Orthorhombic CrNi3 from first principles

This crystal was derived from MoNi3 (Pmmn) by replacing Mo by Cr.

PBE: plane-wave DFT (VASP), gave the structure
MACE-MPA-0: machine-learned potential, relaxed for itself
r2SCAN: meta-GGA DFT (VASP), at the PBE geometry

Computing times, on virtual CPUs of a shared server
Method | k-points | One run
PBE (VASP) | 8×7×8 | 2.6 min on 6 CPUs
r2SCAN (VASP) | 8×7×8 | 5.9 min on 8 CPUs
MACE-MPA-0 | n/a | under 1 s on 1 CPU
One run is the wall time to compute the 8-atom cell from scratch, at fixed geometry with those k-points, plus any analysis of its bands, orbitals and charges, which differs between methods.

The density of states is a broadened average over interpolated bands, and can be 20% or more from the value at the Fermi level itself. Bulk CrNi3 (CrNi3) was computed with parallel spins. At its relaxed geometry under PBE, one antiparallel start ends about 25 meV per magnetic atom lower, so the moment, gap and stability given are not the ground state's.

The crystal is orthorhombic, Pmmn (No. 59, origin choice 1), with a = 4.085 Å, b = 4.952 Å, c = 4.333 Å. Its sites are Ni 4e (0, 0.250, 0.836), 2b (0, 1/2, 0.340); Cr 2a (0, 0, 0.341).

Property | PBE | MACE-MPA-0 | r2SCAN
Formation energy (eV/atom) | −0.001 | −0.010 | n/a
Spin moment per atom (μB) | 0.24 | n/a | 0.52
Volume per atom (Å³) | 10.96 | 11.12 | n/a
Bulk modulus (GPa) | n/a | 201 | n/a
Density of states within 0.4 eV of E_F (states/eV per atom) | 1.33 | n/a | 1.30

It has no band gap in PBE, and the states at the Fermi level are mainly Ni d and Cr d. Local-orbital AM05 in the program SIESTA disagrees on the spin moment per atom, giving 0.00 μB.

At 0 K, MACE-MPA-0 finds no imaginary vibration in a supercell of 64 atoms.